Crystal record: Hf9SnGe2 (P-3m1)

This crystal was modelled from Ti3Sn (Pm-3m) by replacing Ti by Hf, then replacing 66.7% of the Sn by Ge in an ordered pattern.

Method
The geometry is from r2SCAN (500 eV cutoff) under symmetry constraints. Values from the hybrid HSE06, PBEsol and the machine-learned potential PET-OMat-S follow a separate relaxation.

Computing times, on virtual CPUs of a shared AMD EPYC server
Method | k-points | One run
r2SCAN | 6×6×4 | 92 s on 1 CPU
PBEsol | 6×6×4 | 62 s on 1 CPU
HSE03 | 6×6×4 | 82 s on 12 CPUs
HSE06 | 6×6×4 | 94 s on 12 CPUs
PET-OMat-S | n/a | under 1 s on 1 CPU
One run is the wall time to compute the 12-atom cell from scratch, at fixed geometry with those k-points, plus any analysis of its bands, orbitals and charges, which differs between methods.

HSE06 tends to make a metal's bands too wide and its moments too large, so a GGA is often nearer to measurement. The density of states is a broadened average over interpolated bands, and can be 20% or more from the value at the Fermi level itself.

Structure
The crystal is trigonal, P-3m1 (No. 164), with a = 6.130 Å, c = 7.490 Å. Its sites are Hf 6i (0.3383, 0.1692, 0.161), 3f (0, 1/2, 1/2); Ge 2d (1/3, 2/3, 0.170); Sn 1b (0, 0, 1/2).

Properties
Formation energy (eV/atom): r2SCAN gives −0.262, HSE06 gives −0.238, PBEsol gives −0.305, PET-OMat-S gives −0.245
Volume per atom (Å³): r2SCAN gives 20.32, HSE06 gives 20.56, PBEsol gives 19.78, PET-OMat-S gives 20.54
Bulk modulus (GPa): PBEsol gives 123, PET-OMat-S gives 106
Density of states within 0.4 eV of E_F (states/eV per atom): r2SCAN gives 0.85, HSE06 gives 0.67, PBEsol gives 0.95
Shear modulus (GPa): PBEsol gives 51, PET-OMat-S gives 38
Debye temperature from elasticity (K): PBEsol gives 244, PET-OMat-S gives 212

It has no band gap in r2SCAN, and the states at the Fermi level are mainly Hf d. It has none in HSE03 or HSE06 either.

Stability
At 0 K, r2SCAN finds no imaginary vibration at the zone centre. Its r2SCAN energy of mixing from Hf3Sn and Hf3Ge in the Pm-3m structure is +10 meV/atom.